Computed properties of Mg6SnO7 (R-3m)

This crystal was modelled from Mg6ZnO7 (R-3m; itself made from MgO by substitution) by replacing Zn by Sn.

We optimised the atoms and lattice with plane-wave PBEsol, keeping the symmetry. We then ran the hybrid HSE06 on the result. For comparison we relaxed it with the machine-learned potential MACE-MPA-0.

Computing times, on virtual CPUs of a shared Intel Xeon (Granite Rapids) server
Method | k-points | One run
PBEsol | 11×11×11 | 2.2 min on 2 CPUs
r2SCAN+rVV10 | 11×11×11 | 3.4 min on 1 CPU
HSE06 | 6×6×6 | 1.7 min on 6 CPUs
MACE-MPA-0 | n/a | under 1 s on 1 CPU
One run is the wall time to compute the 14-atom cell from scratch, at fixed geometry with those k-points, plus any analysis of its bands, orbitals and charges, which differs between methods.

A machine-learned potential finds that this structure, once disturbed, distorts and gains at least 72 meV per atom. In PBEsol, the valence edge lies off the points of symmetry and was only roughly located, which at times puts the hole mass 10% or more off.

Band gap (eV): PBEsol gives 0.50, HSE06 gives 0.74
Formation energy (eV/atom): PBEsol gives −2.442, MACE-MPA-0 gives −2.517
Volume per atom (Å³): PBEsol gives 10.19, MACE-MPA-0 gives 10.55
Bulk modulus (GPa): MACE-MPA-0 gives 140
Harmonic-mean electron mass (m_e): PBEsol gives 0.758
Harmonic-mean hole mass (m_e): PBEsol gives 1.42

In PBEsol the gap is indirect; the valence edge is mainly O p and Sn s; the conduction edge is mainly O p and Sn p.

At 0 K, MACE-MPA-0 finds it unstable, with imaginary vibration at the zone centre (down to 69i cm⁻¹).

data_Mg6SnO7
_symmetry_space_group_name_H-M 'R-3m'
_symmetry_Int_Tables_number 166
_cell_length_a 3.031
_cell_length_b 3.031
_cell_length_c 53.779
_cell_angle_alpha 90
_cell_angle_beta 90
_cell_angle_gamma 120
loop_
_atom_site_label
_atom_site_fract_x
_atom_site_fract_y
_atom_site_fract_z
O1 0 0 0.2884
O2 0 0 0.4233
O3 0 0 0.1339
O4 0 0 0
Mg1 0 0 0.3558
Mg2 0 0 0.0675
Mg3 0 0 0.2209
Sn1 0 0 0.5

Mg has 6 O at 2.09 to 2.13 Å; Sn has 6 O at 2.49 Å.